Relaxed structures: Mo2CrS2Se4

In Mo2CrS2Se4, every Cr atom was replaced by Mn, Rh or Sn. Each began in the structure of Mo2CrS2Se4, and the atoms and the lattice relaxed within its symmetry.

Mo2CrS2Se4 (P3m1), not the ground state, relaxed in rVV10 (our DFT code) (doubtful):
{"group": "P3m1", "cell": {"a": 3.273, "c": 19.653}, "sites": [["Cr", "1a", 0, 0, 0.0002], ["Mo", "1a", 0, 0, 0.3443], ["Mo", "1b", "1/3", "2/3", 0.6822], ["S", "1b", "1/3", "2/3", 0.073], ["S", "1b", "1/3", "2/3", 0.9275], ["Se", "1a", 0, 0, 0.5949], ["Se", "1a", 0, 0, 0.7696], ["Se", "1b", "1/3", "2/3", 0.2569], ["Se", "1b", "1/3", "2/3", 0.4316]]}

Mo2CrS2Se4 (P3m1), not the ground state, relaxed in LDA (SIESTA) (doubtful):
{"group": "P3m1", "cell": {"a": 3.183, "c": 19.028}, "sites": [["Cr", "1a", 0, 0, 0.9966], ["Mo", "1a", 0, 0, 0.3463], ["Mo", "1b", "1/3", "2/3", 0.6838], ["S", "1b", "1/3", "2/3", 0.0708], ["S", "1b", "1/3", "2/3", 0.9227], ["Se", "1a", 0, 0, 0.5937], ["Se", "1a", 0, 0, 0.7738], ["Se", "1b", "1/3", "2/3", 0.2563], ["Se", "1b", "1/3", "2/3", 0.4364]]}

Mo2MnS2Se4 (P3m1), spin-polarized, not the ground state, relaxed in rVV10 (our DFT code):
{"group": "P3m1", "cell": {"a": 3.3, "c": 19.398}, "sites": [["Mn", "1a", 0, 0, 0.0004], ["Mo", "1a", 0, 0, 0.3428], ["Mo", "1b", "1/3", "2/3", 0.6836], ["S", "1b", "1/3", "2/3", 0.0711], ["S", "1b", "1/3", "2/3", 0.9297], ["Se", "1a", 0, 0, 0.5956], ["Se", "1a", 0, 0, 0.7715], ["Se", "1b", "1/3", "2/3", 0.2548], ["Se", "1b", "1/3", "2/3", 0.4308]]}

Mo2MnS2Se4 (P3m1), spin-polarized, not the ground state, relaxed in LDA (SIESTA):
{"group": "P3m1", "cell": {"a": 3.2, "c": 18.842}, "sites": [["Mn", "1a", 0, 0, 0.9967], ["Mo", "1a", 0, 0, 0.3451], ["Mo", "1b", "1/3", "2/3", 0.6849], ["S", "1b", "1/3", "2/3", 0.0686], ["S", "1b", "1/3", "2/3", 0.9251], ["Se", "1a", 0, 0, 0.5943], ["Se", "1a", 0, 0, 0.7755], ["Se", "1b", "1/3", "2/3", 0.2545], ["Se", "1b", "1/3", "2/3", 0.4357]]}

Mo2RhS2Se4 (P3m1), unstable to distortion according to a learned potential, relaxed in rVV10 (our DFT code):
{"group": "P3m1", "cell": {"a": 3.362, "c": 19.393}, "sites": [["Mo", "1a", 0, 0, 0.3442], ["Mo", "1b", "1/3", "2/3", 0.6819], ["Rh", "1a", 0, 0, 0.0049], ["S", "1b", "1/3", "2/3", 0.0734], ["S", "1b", "1/3", "2/3", 0.9238], ["Se", "1a", 0, 0, 0.595], ["Se", "1a", 0, 0, 0.7687], ["Se", "1b", "1/3", "2/3", 0.2573], ["Se", "1b", "1/3", "2/3", 0.4311]]}

Mo2RhS2Se4 (P3m1), unstable to distortion according to a learned potential, relaxed in LDA (SIESTA):
{"group": "P3m1", "cell": {"a": 3.27, "c": 18.8}, "sites": [["Mo", "1a", 0, 0, 0.3465], ["Mo", "1b", "1/3", "2/3", 0.6835], ["Rh", "1a", 0, 0, 0.001], ["S", "1b", "1/3", "2/3", 0.0708], ["S", "1b", "1/3", "2/3", 0.9185], ["Se", "1a", 0, 0, 0.594], ["Se", "1a", 0, 0, 0.773], ["Se", "1b", "1/3", "2/3", 0.2571], ["Se", "1b", "1/3", "2/3", 0.436]]}

Mo2SnS2Se4 (P3m1), unstable to distortion according to a learned potential, relaxed in rVV10 (our DFT code):
{"group": "P3m1", "cell": {"a": 3.461, "c": 19.544}, "sites": [["Mo", "1a", 0, 0, 0.3491], ["Mo", "1b", "1/3", "2/3", 0.6786], ["S", "1b", "1/3", "2/3", 0.084], ["S", "1b", "1/3", "2/3", 0.9141], ["Se", "1a", 0, 0, 0.5941], ["Se", "1a", 0, 0, 0.7632], ["Se", "1b", "1/3", "2/3", 0.2645], ["Se", "1b", "1/3", "2/3", 0.4335], ["Sn", "1a", 0, 0, 0.9991]]}

Mo2SnS2Se4 (P3m1), unstable to distortion according to a learned potential, relaxed in LDA (SIESTA):
{"group": "P3m1", "cell": {"a": 3.374, "c": 18.895}, "sites": [["Mo", "1a", 0, 0, 0.3509], ["Mo", "1b", "1/3", "2/3", 0.6801], ["S", "1b", "1/3", "2/3", 0.0832], ["S", "1b", "1/3", "2/3", 0.908], ["Se", "1a", 0, 0, 0.5931], ["Se", "1a", 0, 0, 0.7672], ["Se", "1b", "1/3", "2/3", 0.2639], ["Se", "1b", "1/3", "2/3", 0.4379], ["Sn", "1a", 0, 0, 0.9959]]}
